Relaxed structures: CoFe

In CoFe, one Co atom in 16 was replaced by Si, Cd or In. All runs used one cell of 32 atoms, in which the atoms and the lattice relaxed.

Si substituting for Co in CoFe (Pm-3m), 1 in 16, spin-polarized, relaxed in r2SCAN:
{"group": "Fm-3m", "cell": {"a": 11.356}, "sites": [["Co", "4b", 0, 0, 0.5], ["Co", "8c", 0.25, 0.25, 0.25], ["Co", "24d", 0, 0.25, 0.25], ["Co", "24e", 0, 0, 0.2487], ["Fe", "32f", 0.1249, 0.1249, 0.3751], ["Fe", "32f", 0.1265, 0.1265, 0.1265], ["Si", "4a", 0, 0, 0]]}

Si substituting for Co in CoFe (Pm-3m), 1 in 16, spin-polarized, relaxed in PBEsol:
{"group": "Fm-3m", "cell": {"a": 11.187}, "sites": [["Co", "4b", 0, 0, 0.5], ["Co", "8c", 0.25, 0.25, 0.25], ["Co", "24d", 0, 0.25, 0.25], ["Co", "24e", 0, 0, 0.2519], ["Fe", "32f", 0.1246, 0.1246, 0.1246], ["Fe", "32f", 0.1257, 0.1257, 0.3743], ["Si", "4a", 0, 0, 0]]}

Cd substituting for Co in CoFe (Pm-3m), 1 in 16, spin-polarized, relaxed in r2SCAN:
{"group": "Fm-3m", "cell": {"a": 11.447}, "sites": [["Cd", "4a", 0, 0, 0], ["Co", "4b", 0, 0, 0.5], ["Co", "8c", 0.25, 0.25, 0.25], ["Co", "24d", 0, 0.25, 0.25], ["Co", "24e", 0, 0, 0.2505], ["Fe", "32f", 0.1242, 0.1242, 0.3758], ["Fe", "32f", 0.1297, 0.1297, 0.1297]]}

Cd substituting for Co in CoFe (Pm-3m), 1 in 16, spin-polarized, relaxed in PBEsol:
{"group": "Fm-3m", "cell": {"a": 11.288}, "sites": [["Cd", "4a", 0, 0, 0], ["Co", "4b", 0, 0, 0.5], ["Co", "8c", 0.25, 0.25, 0.25], ["Co", "24d", 0, 0.25, 0.25], ["Co", "24e", 0, 0, 0.251], ["Fe", "32f", 0.1242, 0.1242, 0.3758], ["Fe", "32f", 0.13, 0.13, 0.13]]}

In substituting for Co in CoFe (Pm-3m), 1 in 16, spin-polarized, relaxed in r2SCAN:
{"group": "Fm-3m", "cell": {"a": 11.454}, "sites": [["Co", "4b", 0, 0, 0.5], ["Co", "8c", 0.25, 0.25, 0.25], ["Co", "24d", 0, 0.25, 0.25], ["Co", "24e", 0, 0, 0.2504], ["Fe", "32f", 0.1241, 0.1241, 0.3759], ["Fe", "32f", 0.1303, 0.1303, 0.1303], ["In", "4a", 0, 0, 0]]}

In substituting for Co in CoFe (Pm-3m), 1 in 16, spin-polarized, relaxed in PBEsol:
{"group": "Fm-3m", "cell": {"a": 11.292}, "sites": [["Co", "4b", 0, 0, 0.5], ["Co", "8c", 0.25, 0.25, 0.25], ["Co", "24d", 0, 0.25, 0.25], ["Co", "24e", 0, 0, 0.2512], ["Fe", "32f", 0.1242, 0.1242, 0.3758], ["Fe", "32f", 0.1306, 0.1306, 0.1306], ["In", "4a", 0, 0, 0]]}
